Relaxed structures: TaWMo2P4

Films of TaWMo2P4 with (11-20) faces were cut to different thicknesses. Each has the bulk's composition, and bare surfaces. The in-plane lattice was held at the bulk's, and all atoms relaxed.

TaWMo2P4 (P3m1), relaxed in r2SCAN:
{"group": "P3m1", "cell": {"a": 3.254, "c": 12.876}, "sites": [["Mo", "1a", 0, 0, 0.7502], ["Mo", "1a", 0, 0, 0.9958], ["P", "1b", "1/3", "2/3", 0.1197], ["P", "1b", "1/3", "2/3", 0.3805], ["P", "1b", "1/3", "2/3", 0.6268], ["P", "1b", "1/3", "2/3", 0.8734], ["Ta", "1a", 0, 0, 0.2496], ["W", "1a", 0, 0, 0.504]]}

TaWMo2P4 (P3m1), relaxed in PBEsol:
{"group": "P3m1", "cell": {"a": 3.225, "c": 12.859}, "sites": [["Mo", "1a", 0, 0, 0.7504], ["Mo", "1a", 0, 0, 0.9957], ["P", "1b", "1/3", "2/3", 0.1193], ["P", "1b", "1/3", "2/3", 0.3801], ["P", "1b", "1/3", "2/3", 0.6273], ["P", "1b", "1/3", "2/3", 0.8734], ["Ta", "1a", 0, 0, 0.2494], ["W", "1a", 0, 0, 0.5042]]}

The (11-20) surface of TaWMo2P4 (P3m1), 4.8 Å film, relaxed in r2SCAN:
24
Lattice="12.8759 0 0 0 5.6353 0 0 0 16.2249" pbc="T T F"
P 7.934 0.884 6.244
P 1.607 0.874 6.294
P 4.831 0.852 6.272
P 11.387 0.9 6.258
Ta 9.661 2.627 6.715
Mo 0.071 2.706 6.947
Mo 3.217 2.685 6.945
W 6.362 2.684 6.917
W 6.493 0.108 8.112
Mo 12.818 0.094 8.112
Mo 3.232 0.167 8.112
Ta 9.65 0.284 8.112
P 8.094 3.912 8.112
P 11.192 3.936 8.112
P 1.635 4.091 8.112
P 4.818 4.063 8.112
Mo 0.071 2.706 9.277
Mo 3.217 2.685 9.28
W 6.362 2.684 9.308
Ta 9.661 2.627 9.51
P 1.607 0.874 9.931
P 4.831 0.852 9.953
P 7.934 0.884 9.981
P 11.387 0.9 9.967

The (11-20) surface of TaWMo2P4 (P3m1), 4.8 Å film, relaxed in PBEsol:
24
Lattice="12.8594 0 0 0 5.5857 0 0 0 16.2249" pbc="T T F"
P 4.824 0.837 6.294
P 1.599 0.859 6.32
P 7.928 0.872 6.262
P 11.373 0.89 6.28
Ta 9.648 2.62 6.704
Mo 0.069 2.687 6.942
Mo 3.21 2.66 6.936
W 6.36 2.667 6.913
W 6.483 0.107 8.112
Mo 12.801 0.094 8.112
Mo 3.227 0.168 8.112
Ta 9.64 0.288 8.112
P 8.092 3.879 8.112
P 11.179 3.896 8.112
P 1.638 4.048 8.112
P 4.801 4.019 8.112
Mo 0.069 2.687 9.283
Mo 3.21 2.66 9.289
W 6.36 2.667 9.312
Ta 9.648 2.62 9.521
P 4.824 0.837 9.931
P 1.599 0.859 9.905
P 11.373 0.89 9.945
P 7.928 0.872 9.963

The (11-20) surface of TaWMo2P4 (P3m1), 6.4 Å film, relaxed in r2SCAN:
32
Lattice="12.8759 0 0 0 5.6353 0 0 0 17.8374" pbc="T T F"
P 4.782 0.863 6.338
P 7.965 0.911 6.297
P 1.614 0.941 6.434
P 11.369 0.95 6.375
Ta 9.647 2.696 6.718
Mo 0.074 2.752 6.709
W 6.354 2.644 6.823
Mo 3.262 2.709 6.755
Mo 0.042 0.065 8.123
Mo 3.209 0.075 8.119
W 6.396 0.065 8.089
Ta 9.666 0.08 8.07
P 1.632 3.831 8.101
P 4.796 3.843 8.135
P 7.992 3.82 8.103
P 11.331 3.811 8.092
P 1.632 1.013 9.737
P 4.796 1.025 9.702
P 7.992 1.002 9.734
P 11.331 0.993 9.745
Mo 0.042 2.882 9.714
Mo 3.209 2.893 9.719
W 6.396 2.883 9.749
Ta 9.666 2.898 9.767
W 6.354 5.461 11.015
Mo 3.262 5.527 11.082
Ta 9.647 5.514 11.119
Mo 0.074 5.569 11.128
P 1.614 3.758 11.404
P 4.782 3.681 11.5
P 7.965 3.728 11.54
P 11.369 3.767 11.463

The (11-20) surface of TaWMo2P4 (P3m1), 6.4 Å film, relaxed in PBEsol:
32
Lattice="12.8594 0 0 0 5.5857 0 0 0 17.8374" pbc="T T F"
P 7.959 0.902 6.336
P 1.611 0.926 6.439
P 4.783 0.859 6.364
P 11.352 0.938 6.395
Mo 0.07 2.724 6.731
Ta 9.639 2.688 6.709
W 6.349 2.642 6.819
Mo 3.246 2.683 6.774
Mo 0.039 0.063 8.12
Mo 3.204 0.076 8.114
W 6.394 0.06 8.096
Ta 9.652 0.076 8.072
P 1.629 3.797 8.119
P 4.785 3.808 8.148
P 7.99 3.777 8.116
P 11.315 3.772 8.108
P 1.629 1.004 9.718
P 4.785 1.015 9.689
P 7.99 0.984 9.721
P 11.315 0.979 9.729
Mo 0.039 2.856 9.717
Mo 3.204 2.868 9.723
W 6.394 2.852 9.742
Ta 9.652 2.869 9.766
W 6.349 5.435 11.018
Mo 0.07 5.517 11.107
Mo 3.246 5.476 11.063
Ta 9.639 5.481 11.129
P 1.611 3.719 11.398
P 11.352 3.731 11.443
P 4.783 3.652 11.474
P 7.959 3.695 11.502

The (11-20) surface of TaWMo2P4 (P3m1), 8.1 Å film, relaxed in r2SCAN:
40
Lattice="12.8759 0 0 0 5.6353 0 0 0 19.4498" pbc="T T F"
P 4.792 0.834 6.344
P 7.951 0.882 6.329
P 1.614 0.924 6.412
P 11.382 0.957 6.379
Mo 3.255 2.685 6.716
Ta 9.639 2.687 6.691
Mo 0.078 2.755 6.66
W 6.351 2.639 6.765
Mo 0.051 0.048 8.116
Mo 3.207 0.055 8.139
W 6.389 0.053 8.119
Ta 9.668 0.076 8.079
P 1.642 3.8 8.09
P 4.793 3.822 8.111
P 7.972 3.82 8.076
P 11.349 3.803 8.067
P 1.608 0.998 9.725
P 4.799 0.994 9.725
P 8.007 0.979 9.725
P 11.331 0.978 9.725
Mo 0.043 2.878 9.725
Mo 3.212 2.875 9.725
W 6.396 2.881 9.725
Ta 9.663 2.875 9.725
Mo 0.051 0.048 11.334
Mo 3.207 0.055 11.311
W 6.389 0.053 11.331
P 4.793 3.822 11.339
Ta 9.668 0.076 11.371
P 1.642 3.8 11.359
P 7.972 3.82 11.373
P 11.349 3.803 11.383
W 6.351 2.639 12.685
Mo 3.255 2.685 12.734
Ta 9.639 2.687 12.759
Mo 0.078 2.755 12.79
P 1.614 0.924 13.038
P 4.792 0.834 13.106
P 7.951 0.882 13.121
P 11.382 0.957 13.071

The (11-20) surface of TaWMo2P4 (P3m1), 8.1 Å film, relaxed in PBEsol:
40
Lattice="12.8594 0 0 0 5.5857 0 0 0 19.4498" pbc="T T F"
P 4.791 0.828 6.374
P 1.612 0.912 6.435
P 7.946 0.875 6.367
P 11.361 0.942 6.415
Mo 0.076 2.727 6.688
Mo 3.245 2.659 6.743
Ta 9.63 2.676 6.691
W 6.343 2.635 6.772
Mo 0.048 0.049 8.129
Mo 3.203 0.059 8.147
W 6.385 0.051 8.134
Ta 9.655 0.07 8.094
P 1.638 3.77 8.106
P 4.782 3.79 8.126
P 7.97 3.779 8.094
P 11.333 3.766 8.085
P 1.609 0.989 9.725
P 4.79 0.986 9.725
P 8 0.969 9.725
P 11.316 0.968 9.725
Mo 0.043 2.848 9.725
Mo 3.206 2.847 9.725
W 6.389 2.848 9.725
Ta 9.652 2.848 9.725
Mo 0.048 0.049 11.321
Mo 3.203 0.059 11.303
W 6.385 0.051 11.316
P 1.638 3.77 11.344
P 4.782 3.79 11.324
Ta 9.655 0.07 11.356
P 7.97 3.779 11.356
P 11.333 3.766 11.365
W 6.343 2.635 12.678
Mo 3.245 2.659 12.707
Mo 0.076 2.727 12.762
Ta 9.63 2.676 12.758
P 1.612 0.912 13.015
P 11.361 0.942 13.035
P 4.791 0.828 13.076
P 7.946 0.875 13.083
